Relaxed structures: BiAsO4

In BiAsO4, every Bi atom was replaced by In or Sb. Each began in the structure of BiAsO4, and the atoms and the lattice relaxed within its symmetry.

BiAsO4 (I41/a), relaxed in PBEsol (our DFT code):
{"group": "I4_1/a", "origin": 2, "cell": {"a": 5.094, "c": 11.655}, "sites": [["As", "4a", 0, 0.25, 0.125], ["Bi", "4b", 0, 0.25, 0.625], ["O", "16f", 0.1428, 0.4961, 0.2032]]}

BiAsO4 (I41/a), relaxed in rev-vdW-DF2 (VASP):
{"group": "I4_1/a", "origin": 2, "cell": {"a": 5.135, "c": 11.737}, "sites": [["As", "4b", 0, 0.25, 0.625], ["Bi", "4a", 0, 0.25, 0.125], ["O", "16f", 0.1438, 0.4969, 0.7035]]}

BiAsO4 (I41/a), relaxed in r2SCAN+rVV10 (VASP):
{"group": "I4_1/a", "origin": 2, "cell": {"a": 5.089, "c": 11.61}, "sites": [["As", "4a", 0, 0.25, 0.125], ["Bi", "4b", 0, 0.25, 0.625], ["O", "16f", 0.1418, 0.4964, 0.2033]]}

BiAsO4 (I41/a), relaxed in SCAN+rVV10 (VASP):
{"group": "I4_1/a", "origin": 2, "cell": {"a": 5.097, "c": 11.643}, "sites": [["As", "4b", 0, 0.25, 0.625], ["Bi", "4a", 0, 0.25, 0.125], ["O", "16f", 0.142, 0.4959, 0.7032]]}

InAsO4 (I41/a), relaxed in HSE06 (our DFT code):
{"group": "I4_1/a", "origin": 2, "cell": {"a": 4.816, "c": 11.259}, "sites": [["As", "4b", 0, 0.25, 0.625], ["In", "4a", 0, 0.25, 0.125], ["O", "16f", 0.165, 0.0046, 0.2981]]}

InAsO4 (I41/a), relaxed in PBEsol (our DFT code):
{"group": "I4_1/a", "origin": 2, "cell": {"a": 4.839, "c": 11.16}, "sites": [["As", "4a", 0, 0.25, 0.125], ["In", "4b", 0, 0.25, 0.625], ["O", "16f", 0.1654, 0.0055, 0.7959]]}

InAsO4 (I41/a), relaxed in r2SCAN (our DFT code):
{"group": "I4_1/a", "origin": 2, "cell": {"a": 4.833, "c": 11.181}, "sites": [["As", "4a", 0, 0.25, 0.125], ["In", "4b", 0, 0.25, 0.625], ["O", "16f", 0.1629, 0.0055, 0.7971]]}

InAsO4 (I41/a), relaxed in r2SCAN+rVV10 (VASP):
{"group": "I4_1/a", "origin": 2, "cell": {"a": 4.842, "c": 11.092}, "sites": [["As", "4a", 0, 0.25, 0.125], ["In", "4b", 0, 0.25, 0.625], ["O", "16f", 0.1632, 0.0059, 0.7959]]}

InAsO4 (I41/a), relaxed in SCAN+rVV10 (VASP):
{"group": "I4_1/a", "origin": 2, "cell": {"a": 4.837, "c": 11.103}, "sites": [["As", "4a", 0, 0.25, 0.125], ["In", "4b", 0, 0.25, 0.625], ["O", "16f", 0.1642, 0.0062, 0.796]]}

InAsO4 (I41/a), relaxed in LDA (SIESTA):
{"group": "I4_1/a", "origin": 2, "cell": {"a": 4.837, "c": 10.957}, "sites": [["As", "4b", 0, 0.25, 0.625], ["In", "4a", 0, 0.25, 0.125], ["O", "16f", 0.1694, 0.0053, 0.2927]]}

SbAsO4 (I41/a), unstable to distortion according to a learned potential, relaxed in rev-vdW-DF2 (VASP):
{"group": "I4_1/a", "origin": 2, "cell": {"a": 5.065, "c": 11.509}, "sites": [["As", "4a", 0, 0.25, 0.125], ["O", "16f", 0.1512, 0.4999, 0.2042], ["Sb", "4b", 0, 0.25, 0.625]]}

SbAsO4 (I41/a), unstable to distortion according to a learned potential, relaxed in r2SCAN+rVV10 (VASP):
{"group": "I4_1/a", "origin": 2, "cell": {"a": 5.021, "c": 11.414}, "sites": [["As", "4a", 0, 0.25, 0.125], ["O", "16f", 0.1489, 0.4992, 0.2038], ["Sb", "4b", 0, 0.25, 0.625]]}

SbAsO4 (I41/a), unstable to distortion according to a learned potential, relaxed in SCAN+rVV10 (VASP):
{"group": "I4_1/a", "origin": 2, "cell": {"a": 5.023, "c": 11.423}, "sites": [["As", "4a", 0, 0.25, 0.125], ["O", "16f", 0.1493, 0.4992, 0.2038], ["Sb", "4b", 0, 0.25, 0.625]]}

SbAsO4 (I41/a), unstable to distortion according to a learned potential, relaxed in LDA (SIESTA):
{"group": "I4_1/a", "origin": 2, "cell": {"a": 5.024, "c": 11.375}, "sites": [["As", "4a", 0, 0.25, 0.125], ["O", "16f", 0.154, 0.4982, 0.2063], ["Sb", "4b", 0, 0.25, 0.625]]}

InAsO4 (I41/a), held on the lattice of BiAsO4, relaxed in HSE06 (our DFT code):
{"group": "I4_1/a", "origin": 2, "cell": {"a": 5.092, "c": 11.685}, "sites": [["As", "4a", 0, 0.25, 0.125], ["In", "4b", 0, 0.25, 0.625], ["O", "16f", 0.1619, 0.4996, 0.197]]}

InAsO4 (I41/a), held on the lattice of BiAsO4, relaxed in PBEsol (our DFT code):
{"group": "I4_1/a", "origin": 2, "cell": {"a": 5.094, "c": 11.655}, "sites": [["As", "4a", 0, 0.25, 0.125], ["In", "4b", 0, 0.25, 0.625], ["O", "16f", 0.1621, 0.001, 0.8006]]}

InAsO4 (I41/a), held on the lattice of BiAsO4, relaxed in r2SCAN (our DFT code):
{"group": "I4_1/a", "origin": 2, "cell": {"a": 5.096, "c": 11.702}, "sites": [["As", "4b", 0, 0.25, 0.625], ["In", "4a", 0, 0.25, 0.125], ["O", "16f", 0.1606, 0.0006, 0.3021]]}

InAsO4 (I41/a), held on the lattice of BiAsO4, relaxed in r2SCAN+rVV10 (VASP):
{"group": "I4_1/a", "origin": 2, "cell": {"a": 5.089, "c": 11.61}, "sites": [["As", "4a", 0, 0.25, 0.125], ["In", "4b", 0, 0.25, 0.625], ["O", "16f", 0.1601, 0.0018, 0.8008]]}

InAsO4 (I41/a), held on the lattice of BiAsO4, relaxed in SCAN+rVV10 (VASP):
{"group": "I4_1/a", "origin": 2, "cell": {"a": 5.097, "c": 11.643}, "sites": [["As", "4a", 0, 0.25, 0.125], ["In", "4b", 0, 0.25, 0.625], ["O", "16f", 0.1611, 0.0019, 0.8011]]}

InAsO4 (I41/a), held on the lattice of BiAsO4, relaxed in LDA (SIESTA):
{"group": "I4_1/a", "origin": 2, "cell": {"a": 5.086, "c": 11.609}, "sites": [["As", "4a", 0, 0.25, 0.125], ["In", "4b", 0, 0.25, 0.625], ["O", "16f", 0.1661, 0.0025, 0.7982]]}
